Crystal record: La2ScTe2S2 (I4/mmm)

The starting structure is a calculated one from the Alexandria database (agm004542292).

The geometry is from r2SCAN (our DFT code, 500 eV cutoff) under symmetry constraints. Single-point runs followed with the hybrid HSE06 (our DFT code). Values from PBEsol (our DFT code) and the machine-learned potential MACE-MPA-0 follow a separate relaxation.

Computing times, on virtual CPUs of a shared Intel Xeon server
Method | k-points | One run
r2SCAN (our DFT code) | 8×8×8 | 2.1 min on 1 CPU
r2SCAN (VASP) | 8×8×8 | not given
PBEsol (our DFT code) | 8×8×8 | 90 s on 1 CPU
r2SCAN+D3(BJ)-ATM (our DFT code) | 8×8×8 | 55 s on 1 CPU
OFR2 (VASP) | 8×8×8 | not given
MS-PBEl (VASP) | 8×8×8 | not given
HSE06 (our DFT code) | 8×8×8 | 68 s on 12 CPUs
MACE-MPA-0 | n/a | under 1 s on 1 CPU
One run is the wall time to compute the 7-atom cell from scratch, at fixed geometry with those k-points, plus any analysis of its bands, orbitals and charges, which differs between methods.

The formation energy's elemental references include the S8 molecule. HSE06 tends to make a metal's bands too wide and its moments too large, so a GGA is often nearer to measurement. The density of states is a broadened average over interpolated bands, and can be 20% or more from the value at the Fermi level itself.

The crystal is tetragonal (I4/mmm). Its primitive cell in POSCAR format:
La2ScTe2S2
1.0
0 -4.8378 0
-4.8378 0 0
2.4189 -2.4189 -8.2349
S Sc Te La
2 1 2 2
Direct
0.5 0 0
0 0.5 0
0 0 0
0.1792 0.8208 0.6415
0.8208 0.1792 0.3585
0.3776 0.6224 0.2448
0.6224 0.3776 0.7552

At 0 K, PBEsol finds no imaginary vibration at the zone centre.

Property | r2SCAN | HSE06 | PBEsol | MACE-MPA-0
Formation energy (eV/atom) | −2.045 | n/a | −1.808 | −1.786
Volume per atom (Å³) | 27.53 | n/a | 26.28 | 27.48
Bulk modulus (GPa) | n/a | n/a | 68 | 62
Density of states at E_F (states/eV per atom) | 0.65 | 0.45 | 0.60 | n/a
Highest phonon at Γ (cm⁻¹) | n/a | n/a | 483 | 453

It has no band gap in r2SCAN, and the states at the Fermi level are mainly La d, Sc d and La f. It has none in HSE06 either.